Crystal record: WTe2ReO12 (Pmm2)

This crystal was modelled from W3MoO12 (Pmm2; itself made from WO3 by substitution) by replacing Mo by Re, then replacing 66.7% of the W by Te in an ordered pattern.

Method
The geometry is from PBEsol (VASP, 520 eV cutoff) under symmetry constraints. Values from the machine-learned potential PET-OMat-S and PBE (our DFT code) follow a separate relaxation.

Computing times, on virtual CPUs of a shared Intel Xeon (Granite Rapids) server
Method | k-points | One run
PBEsol (VASP) | 6×3×9 | not given
PBE (our DFT code) | 6×3×9 | 77 s on 1 CPU
r2SCAN (our DFT code) | 6×3×9 | 2.1 min on 1 CPU
PET-OMat-S | n/a | under 1 s on 1 CPU
One run is the wall time to compute the 16-atom cell from scratch, at fixed geometry with those k-points, plus any analysis of its bands, orbitals and charges, which differs between methods.

A machine-learned potential finds that this structure, once disturbed, distorts and gains at least 49 meV per atom. The density of states is a broadened average over interpolated bands, and can be 20% or more from the value at the Fermi level itself.

Structure
data_WTe2ReO12
_symmetry_space_group_name_H-M 'Pmm2'
_symmetry_Int_Tables_number 25
_cell_length_a 5.411
_cell_length_b 10.807
_cell_length_c 3.856
_cell_angle_alpha 90
_cell_angle_beta 90
_cell_angle_gamma 90
loop_
_atom_site_label
_atom_site_fract_x
_atom_site_fract_y
_atom_site_fract_z
O1 0 0 0.4988
O2 0.5 0.2615 0.5063
O3 0.2465 0.1237 0.0085
O4 0 0.5 0.4948
O5 0.2407 0.3796 0.0085
Re1 0 0.5 0.9498
W1 0 0 0.9616
Te1 0.5 0.2477 0.0072

Properties
Method | Formation energy (eV/atom) | Volume per atom (Å³) | Density of states within 0.4 eV of E_F (states/eV per atom)
PBEsol | −1.340 | 14.09 | 0.12
PET-OMat-S | n/a | 14.43 | n/a
PBE | −1.258 | 14.46 | 0.11

It has no band gap in PBEsol, and the states at the Fermi level are mainly O p and Te s.

Stability
At 0 K, PET-OMat-S finds it unstable, with imaginary vibration at the zone centre (down to 231i cm⁻¹).